Relaxed structures: Ag4TeSe

In Ag4TeSe, a fraction x of the Ag atoms was replaced by Au. Every composition used one cell of 6 atoms with 4 of these sites, and the atoms and the lattice relaxed.

Ag4TeSe (P4mm), relaxed in r2SCAN+D3(BJ) (our DFT code):
{"group": "P4mm", "cell": {"a": 5.812, "c": 4.416}, "sites": [["Ag", "4d", 0.2481, 0.2481, 0.0094], ["Se", "1a", 0, 0, 0.3611], ["Te", "1b", 0.5, 0.5, 0.616]]}

Ag4TeSe (P4mm), relaxed in rVV10 (our DFT code):
{"group": "P4mm", "cell": {"a": 5.923, "c": 4.508}, "sites": [["Ag", "4d", 0.252, 0.252, 0.9909], ["Se", "1b", 0.5, 0.5, 0.6394], ["Te", "1a", 0, 0, 0.382]]}

Ag4TeSe (P4mm), relaxed in vdW-DF3-opt1 (Quantum ESPRESSO):
{"group": "P4mm", "cell": {"a": 5.792, "c": 4.409}, "sites": [["Ag", "4d", 0.2518, 0.2518, 0.9896], ["Se", "1b", 0.5, 0.5, 0.635], ["Te", "1a", 0, 0, 0.392]]}

Ag4TeSe (P4mm), relaxed in optB88-vdW (SIESTA):
{"group": "P4mm", "cell": {"a": 5.907, "c": 4.48}, "sites": [["Ag", "4d", 0.248, 0.248, 0.0093], ["Se", "1a", 0, 0, 0.3701], ["Te", "1b", 0.5, 0.5, 0.6075]]}

Ag3AuTeSe (Cm), unstable to distortion according to a learned potential, relaxed in rVV10 (our DFT code):
{"group": "Cm", "cell": {"a": 8.204, "b": 8.47, "c": 4.578, "beta": 94.18}, "sites": [["Ag", "2a", 0.4905, 0, 0.0163], ["Ag", "4b", 0.2316, 0.2462, 0.9781], ["Au", "2a", 0.4751, 0.5, 0.9907], ["Se", "2a", 0.2187, 0.5, 0.6428], ["Te", "2a", 0.2368, 0, 0.3792]]}

Ag2Au2TeSe (Cmm2), unstable to distortion according to a learned potential, relaxed in rVV10 (our DFT code):
{"group": "Cmm2", "cell": {"a": 7.998, "b": 8.603, "c": 4.64}, "sites": [["Ag", "4e", 0, 0.247, 0.019], ["Au", "4d", 0.2441, 0.5, 0.9999], ["Se", "2b", 0, 0.5, 0.3536], ["Te", "2a", 0, 0, 0.6233]]}

Ag2Au2TeSe (Cmm2), unstable to distortion according to a learned potential, relaxed in LDA (VASP):
{"group": "Cmm2", "cell": {"a": 7.696, "b": 8.198, "c": 4.435}, "sites": [["Ag", "4e", 0, 0.2441, 0.0268], ["Au", "4d", 0.2425, 0.5, 0.9953], ["Se", "2b", 0, 0.5, 0.3655], ["Te", "2a", 0, 0, 0.605]]}

Ag2Au2TeSe (Cmm2), unstable to distortion according to a learned potential, relaxed in vdW-DF3-opt1 (Quantum ESPRESSO):
{"group": "Cmm2", "cell": {"a": 7.823, "b": 8.387, "c": 4.546}, "sites": [["Ag", "4e", 0, 0.2551, 0.9749], ["Au", "4d", 0.2426, 0, 0.0025], ["Se", "2a", 0, 0, 0.6421], ["Te", "2b", 0, 0.5, 0.3882]]}

Ag2Au2TeSe (Cmm2), unstable to distortion according to a learned potential, relaxed in optB88-vdW (SIESTA):
{"group": "Cmm2", "cell": {"a": 7.924, "b": 8.562, "c": 4.616}, "sites": [["Ag", "4e", 0, 0.2599, 0.9625], ["Au", "4d", 0.2383, 0, 0.0146], ["Se", "2a", 0, 0, 0.6359], ["Te", "2b", 0, 0.5, 0.3951]]}

AgAu3TeSe (Cm), relaxed in rVV10 (our DFT code):
{"group": "Cm", "cell": {"a": 8.483, "b": 8.115, "c": 4.648, "beta": 94.9}, "sites": [["Ag", "2a", 0.4738, 0.5, 0.9982], ["Au", "2a", 0.4713, 0, 0.9837], ["Au", "4b", 0.2224, 0.247, 0.993], ["Se", "2a", 0.2131, 0, 0.645], ["Te", "2a", 0.2292, 0.5, 0.3722]]}

Au4TeSe (P4mm), relaxed in rVV10 (our DFT code):
{"group": "P4mm", "cell": {"a": 5.855, "c": 4.645}, "sites": [["Au", "4d", 0.2483, 0.2483, 0.0081], ["Se", "1a", 0, 0, 0.3524], ["Te", "1b", 0.5, 0.5, 0.63]]}

Au4TeSe (P4mm), relaxed in LDA (VASP):
{"group": "P4mm", "cell": {"a": 5.605, "c": 4.467}, "sites": [["Au", "4d", 0.2489, 0.2489, 0.0095], ["Se", "1a", 0, 0, 0.366], ["Te", "1b", 0.5, 0.5, 0.6108]]}

Au4TeSe (P4mm), relaxed in vdW-DF3-opt1 (Quantum ESPRESSO):
{"group": "P4mm", "cell": {"a": 5.705, "c": 4.567}, "sites": [["Au", "4d", 0.2486, 0.2486, 0.0099], ["Se", "1a", 0, 0, 0.3582], ["Te", "1b", 0.5, 0.5, 0.6169]]}

Au4TeSe (P4mm), relaxed in optB88-vdW (SIESTA):
{"group": "P4mm", "cell": {"a": 5.846, "c": 4.554}, "sites": [["Au", "4d", 0.2485, 0.2485, 0.0085], ["Se", "1a", 0, 0, 0.3713], ["Te", "1b", 0.5, 0.5, 0.6096]]}
